Relaxed structures: Co

The amount of Au in Co was varied, by putting it in place of one Co atom in cells of 36, 24 and 16 atoms. In each cell the atoms and the lattice relaxed.

Au substituting for Co in Co (P63/mmc), 2.78% Au, spin-polarized, relaxed in PBEsol (VASP):
{"group": "P-6m2", "cell": {"a": 7.415, "c": 7.973}, "sites": [["Au", "1a", 0, 0, 0], ["Co", "1b", 0, 0, 0.5], ["Co", "1c", "1/3", "2/3", 0], ["Co", "1d", "1/3", "2/3", 0.5], ["Co", "1e", "2/3", "1/3", 0], ["Co", "1f", "2/3", "1/3", 0.5], ["Co", "6l", 0.0012, 0.3414, 0], ["Co", "6m", 0.3349, 0.001, 0.5], ["Co", "6n", 0.1119, 0.5559, 0.2512], ["Co", "6n", 0.1145, 0.2289, 0.2573], ["Co", "6n", 0.4455, 0.2227, 0.2496]]}

Au substituting for Co in Co (P63/mmc), 4.17% Au, spin-polarized, relaxed in PBEsol (VASP):
{"group": "R32", "cell": {"a": 8.578, "c": 12.003}, "sites": [["Au", "3a", 0, 0, 0], ["Co", "6c", 0, 0, 0.3345], ["Co", "9d", 0, 0.5013, 0], ["Co", "9e", 0, 0.1655, 0.5], ["Co", "9e", 0, 0.667, 0.5], ["Co", "18f", 0.0007, 0.1713, 0.1714], ["Co", "18f", 0.0081, 0.5033, 0.333]]}

Au substituting for Co in Co (P63/mmc), 6.25% Au, spin-polarized, relaxed in PBEsol (VASP):
{"group": "Fmm2", "cell": {"a": 8.032, "b": 9.964, "c": 8.611}, "sites": [["Au", "4a", 0, 0, 0.958], ["Co", "4a", 0, 0, 0.4584], ["Co", "8b", 0.25, 0.25, 0.2923], ["Co", "8c", 0, 0.1272, 0.7029], ["Co", "8c", 0, 0.1294, 0.2136], ["Co", "8c", 0, 0.2452, 0.4588], ["Co", "8d", 0.2418, 0, 0.2868], ["Co", "16e", 0.2438, 0.1284, 0.5437]]}
